Relaxed structures: Fe3Co4Pt

A uniaxial stress strained Fe3Co4Pt along [001]. Positive strain is tensile. Indices refer to the conventional cell of the ordered crystal (Cmmm). On the cubic axes of the simpler crystal in which Fe and Pt aren't told apart, [001] is of the type <110>. The atoms and the rest of the lattice relaxed, so that the only stress is the imposed one.

Fe3Co4Pt (Cmmm), -2.4% uniaxial strain along [001], spin-polarized, relaxed in PBEsol (GPAW):
{"group": "Cmmm", "cell": {"a": 6.298, "b": 7.736, "c": 3.794}, "sites": [["Co", "4f", 0.25, 0.25, 0.5], ["Co", "4g", 0.2215, 0.5, 0], ["Fe", "2c", 0, 0.5, 0.5], ["Fe", "4i", 0, 0.2371, 0], ["Pt", "2d", 0, 0, 0.5]]}

Fe3Co4Pt (Cmmm), -1.2% uniaxial strain along [001], spin-polarized, relaxed in PBEsol (GPAW):
{"group": "Cmmm", "cell": {"a": 6.183, "b": 7.799, "c": 3.841}, "sites": [["Co", "4f", 0.25, 0.25, 0.5], ["Co", "4g", 0.2211, 0.5, 0], ["Fe", "2c", 0, 0.5, 0.5], ["Fe", "4i", 0, 0.2365, 0], ["Pt", "2d", 0, 0, 0.5]]}

Fe3Co4Pt (Cmmm), +1.2% uniaxial strain along [001], spin-polarized, relaxed in PBEsol (GPAW):
{"group": "Cmmm", "cell": {"a": 5.988, "b": 7.901, "c": 3.934}, "sites": [["Co", "4f", 0.25, 0.25, 0.5], ["Co", "4g", 0.2216, 0.5, 0], ["Fe", "2c", 0, 0.5, 0.5], ["Fe", "4i", 0, 0.2361, 0], ["Pt", "2d", 0, 0, 0.5]]}

Fe3Co4Pt (Cmmm), +2.4% uniaxial strain along [001], spin-polarized, relaxed in PBEsol (GPAW):
{"group": "Cmmm", "cell": {"a": 5.899, "b": 7.949, "c": 3.981}, "sites": [["Co", "4f", 0.25, 0.25, 0.5], ["Co", "4g", 0.2222, 0.5, 0], ["Fe", "2c", 0, 0.5, 0.5], ["Fe", "4i", 0, 0.2361, 0], ["Pt", "2d", 0, 0, 0.5]]}

Fe3Co4Pt (Cmmm), +2.4% uniaxial strain along [001], other dimensions held, spin-polarized, relaxed in PBEsol (GPAW):
{"group": "Cmmm", "cell": {"a": 6.079, "b": 7.855, "c": 3.981}, "sites": [["Co", "4f", 0.25, 0.25, 0.5], ["Co", "4g", 0.2214, 0.5, 0], ["Fe", "2c", 0, 0.5, 0.5], ["Fe", "4i", 0, 0.2356, 0], ["Pt", "2d", 0, 0, 0.5]]}
